Tetragonal FePtSi2 from first principles

This crystal was built from MnCoSi2 (P4/mmm) by replacing Mn by Fe, then replacing Co by Pt.

Our DFT code relaxed the cell in r2SCAN, with our DFT code's soft PAW datasets, plane waves to 500 eV, Gaussian smearing of 0.1 eV. A copy was also relaxed with the hybrid HSE06 (our DFT code) and PBEsol (our DFT code).

Computing times, on virtual CPUs of a shared AMD EPYC server
Method | k-points | One run
r2SCAN (our DFT code) | 10×10×14 | 65 s on 1 CPU
r2SCAN (VASP) | 10×10×14 | not given
PBEsol (our DFT code) | 10×10×14 | 42 s on 1 CPU
r2SCAN+SOC (VASP) | 10×10×14 | not given
SCAN (VASP) | 10×10×14 | not given
mBEEF (VASP) | 10×10×14 | not given
HSE06 (our DFT code) | 8×8×11 | 40 s on 6 CPUs
PBEsol+DMFT (w2dynamics) | 22×16×16 | not given
One run is the wall time to compute the 4-atom cell from scratch, at fixed geometry with those k-points, plus any analysis of its bands, orbitals and charges, which differs between methods. DMFT's k-points and times are for primitive cells, which can have fewer atoms, and one run covers its bands and all the iterations of its loop.

A machine-learned potential finds that this structure, once disturbed, distorts and gains at least 120 meV per atom. r2SCAN tends to overstate a metal's moments. HSE06 tends to make a metal's bands too wide and its moments too large, so a GGA is often nearer to measurement. The density of states is a broadened average over interpolated bands, and can be 20% or more from the value at the Fermi level itself. Bulk FePtSi2 was computed with parallel spins. At its relaxed geometry under PBEsol, the lower of two antiparallel starts ends about 20 meV per magnetic atom higher, and no other order was tried. That test may not hold for r2SCAN, which finds much larger moments.

The crystal is tetragonal (P4/mmm). Its primitive cell in fractional coordinates:
a, b, c = 4.025, 4.025, 3.115 Å; α, β, γ = 90°, 90°, 90°
Si 0 0.5 0.5
Si 0.5 0 0.5
Fe 0 0 0
Pt 0.5 0.5 0

At 0 K, r2SCAN finds no imaginary vibration at the zone centre, though the machine-learned potential MACE-MPA-0 finds it unstable, with imaginary vibration at the zone centre (down to 121i cm⁻¹).

Property | r2SCAN | HSE06 | PBEsol
Formation energy (eV/atom) | −0.151 | −0.163 | −0.344
Spin moment per atom (μB) | 0.40 | 0.44 | 0.34
Volume per atom (Å³) | 12.62 | 12.74 | 12.46
Bulk modulus (GPa) | n/a | 179 | 209
Density of states at E_F (states/eV per atom) | 0.27 | 0.20 | 0.38

It has no band gap in r2SCAN. It has none in HSE06 either. Dynamical mean-field theory (PBEsol+DMFT in w2dynamics; U = 6.6 eV and J = 0.82 eV on Fe d) describes the paramagnet at 600 K. Such results depend on U and J. The paramagnet is a bad metal, in which d electrons of Fe scatter too strongly to form quasiparticles, so it has no mass enhancement. It has unscreened d moments of up to 1.1 μB.